Crystal record: Na2N3I (P4/mbm)

Na2N3I was built from Rb2N3I (P4/mbm) by replacing Rb by Na.

How was it computed?
HSE06: hybrid DFT (VASP), gave the structure
r2SCAN: meta-GGA DFT (VASP), relaxed for itself
SevenNet-l3i5: machine-learned potential, relaxed for itself
revM06: hybrid DFT (VASP), at the HSE06 geometry

Computing times, on virtual CPUs of a shared Intel Xeon server
Method | k-points | One run
HSE06 (VASP) | 3×3×2 | 4.1 min on 6 CPUs
r2SCAN (VASP) | 4×4×3 | 2.9 min on 1 CPU
revM06 (VASP) | 2×2×2 | 2.8 min on 2 CPUs
SevenNet-l3i5 | n/a | under 1 s on 1 CPU
One run is the wall time to compute the 12-atom cell from scratch, at fixed geometry with those k-points, plus any analysis of its bands, orbitals and charges, which differs between methods. Semilocal runs correct the energies, forces and stresses of HSE06 (VASP) for a coarse k-mesh, and a single run's time leaves them out.

A machine-learned potential finds that this structure, once disturbed, distorts and gains at least 7 meV per atom. Spin-orbit coupling is left out of the properties listed below, though the crystal holds I. The formation energy's elemental references include the I2 molecule. revM06 is a global hybrid meta-GGA of the Minnesota family, with many parameters that were fitted to molecules. revM06 typically makes a semiconductor's gap 1.3 eV too wide. The HSE06 k-mesh is coarse, which can put its gap about 0.05 eV off.

Where are the atoms?
data_Na2N3I
_symmetry_space_group_name_H-M 'P4/mbm'
_symmetry_Int_Tables_number 127
_cell_length_a 5.706
_cell_length_b 5.706
_cell_length_c 7.135
_cell_angle_alpha 90
_cell_angle_beta 90
_cell_angle_gamma 90
loop_
_atom_site_label
_atom_site_fract_x
_atom_site_fract_y
_atom_site_fract_z
N1 0 0.5 0.5
N2 0.3549 0.1451 0.5
Na1 0 0 0.2731
I1 0 0.5 0

Na has 4 I at 3.45 and 4 N at 2.72 Å.

What is known of its stability?
At 0 K, PBEsol in the program VASP finds a vibration that is very soft or unstable.

What does the calculation predict?
Property | Method and value
Band gap (eV) | HSE06 gives 4.00, r2SCAN gives 3.62, revM06 gives 5.70
Formation energy (eV/atom) | HSE06 gives −0.456, r2SCAN gives −0.592, SevenNet-l3i5 gives −0.491
Volume per atom (Å³) | HSE06 gives 19.36, r2SCAN gives 18.83, SevenNet-l3i5 gives 20.03
Harmonic-mean electron mass (m_e) | r2SCAN gives 0.558
Highest TO phonon at Γ (cm⁻¹) | SevenNet-l3i5 gives 2205

In HSE06 the gap is indirect; the conduction edge is mainly N p and Na s.